Relaxed structures: Pt5NiGe4

One point defect at a time was put into Pt5NiGe4: Pt vacancy (site 1 of 3); Pt vacancy (site 3 of 3). The perfect cell has 30 atoms. Its lattice was held, and the atoms relaxed.

Pt5NiGe4 (Amm2), relaxed in PBEsol:
{"group": "Amm2", "cell": {"a": 7.427, "b": 3.463, "c": 12.043}, "sites": [["Ge", "2a", 0, 0, 0.7603], ["Ge", "2b", 0.5, 0, 0.2436], ["Ge", "4c", 0.2324, 0, 0.4986], ["Ni", "2a", 0, 0, 0.9674], ["Pt", "2b", 0.5, 0, 0.0335], ["Pt", "4c", 0.188, 0, 0.1566], ["Pt", "4c", 0.3041, 0, 0.8424]]}

A neutral Pt vacancy (site 1 of 3) in Pt5NiGe4 (Amm2), 30-atom cell, relaxed in r2SCAN:
{"group": "Amm2", "cell": {"a": 7.436, "b": 10.445, "c": 12.124}, "sites": [["Ge", "2a", 0, 0, 0.2376], ["Ge", "2b", 0.5, 0, 0.7671], ["Ge", "4c", 0.2334, 0, 0.502], ["Ge", "4d", 0, 0.1638, 0.7425], ["Ge", "4e", 0.5, 0.1625, 0.2529], ["Ge", "8f", 0.2324, 0.1696, 0.0017], ["Ni", "2a", 0, 0, 0.0313], ["Ni", "4d", 0, 0.163, 0.5333], ["Pt", "4c", 0.1963, 0, 0.8494], ["Pt", "4c", 0.3054, 0, 0.1472], ["Pt", "4e", 0.5, 0.1613, 0.4655], ["Pt", "8f", 0.1879, 0.1669, 0.3426], ["Pt", "8f", 0.305, 0.166, 0.6586]]}

A neutral Pt vacancy (site 1 of 3) in Pt5NiGe4 (Amm2), 30-atom cell, relaxed in PBEsol:
{"group": "Amm2", "cell": {"a": 7.427, "b": 10.388, "c": 12.043}, "sites": [["Ge", "2a", 0, 0, 0.2367], ["Ge", "2b", 0.5, 0, 0.7688], ["Ge", "4c", 0.2309, 0, 0.5018], ["Ge", "4d", 0, 0.1639, 0.7416], ["Ge", "4e", 0.5, 0.1622, 0.2532], ["Ge", "8f", 0.2331, 0.1697, 0.0015], ["Ni", "2a", 0, 0, 0.0317], ["Ni", "4d", 0, 0.1637, 0.5342], ["Pt", "4c", 0.1953, 0, 0.8488], ["Pt", "4c", 0.3059, 0, 0.1474], ["Pt", "4e", 0.5, 0.1596, 0.4658], ["Pt", "8f", 0.1881, 0.1668, 0.3421], ["Pt", "8f", 0.306, 0.1656, 0.6591]]}

A neutral Pt vacancy (site 3 of 3) in Pt5NiGe4 (Amm2), 30-atom cell, relaxed in r2SCAN:
29
Lattice="-7.4362 0 0 0 5.2223 6.0622 0 5.2223 -6.0622" pbc="T T T"
Ni -7.382 5.222 -5.72
Pt -5.119 5.222 -4.137
Ge -0.144 5.222 -3.354
Ge -3.713 3.578 -2.96
Ge -3.713 6.867 -2.96
Pt -6.075 3.582 -1.891
Pt -1.434 3.606 -1.911
Pt -1.434 6.839 -1.911
Pt -6.075 6.863 -1.891
Pt -3.737 3.544 -0.393
Pt -3.737 6.9 -0.393
Ge -5.622 1.738 -0.031
Ge -1.774 1.729 0.012
Ge -5.622 8.706 -0.031
Ge -1.774 8.716 0.012
Ge -5.784 5.222 0.099
Ge -1.679 5.222 0.105
Ni -0.005 3.394 0.409
Ni -0.005 7.051 0.409
Pt -5.189 3.43 1.925
Pt -2.26 3.398 1.92
Pt -5.189 7.015 1.925
Pt -2.26 7.047 1.92
Ge -0.006 3.413 2.96
Ge -0.006 7.031 2.96
Ge -3.697 5.222 3.083
Pt -5.998 5.222 4.144
Pt -1.357 5.222 4.159
Pt -3.622 5.222 5.691

A neutral Pt vacancy (site 3 of 3) in Pt5NiGe4 (Amm2), 30-atom cell, relaxed in PBEsol:
29
Lattice="-7.4273 0 0 0 5.1939 6.0217 0 5.1939 -6.0217" pbc="T T T"
Ni -7.373 5.194 -5.709
Pt -5.133 5.194 -4.128
Ge -0.166 5.194 -3.368
Ge -3.7 3.585 -2.938
Ge -3.7 6.803 -2.938
Pt -6.065 3.59 -1.878
Pt -1.429 3.602 -1.891
Pt -6.065 6.797 -1.878
Pt -1.429 6.785 -1.891
Pt -3.728 3.568 -0.381
Pt -3.728 6.82 -0.381
Ge -5.606 1.738 -0.055
Ge -5.606 8.65 -0.055
Ge -1.777 1.714 0.01
Ge -1.777 8.674 0.01
Ge -5.8 5.194 0.134
Ge -1.644 5.194 0.138
Ni -0.002 3.348 0.424
Ni -0.002 7.039 0.424
Pt -5.175 3.388 1.922
Pt -2.26 3.371 1.921
Pt -5.175 6.999 1.922
Pt -2.26 7.017 1.921
Ge -0.003 3.378 2.946
Ge -0.003 7.01 2.946
Ge -3.697 5.194 3.05
Pt -5.997 5.194 4.092
Pt -1.363 5.194 4.116
Pt -3.63 5.194 5.64
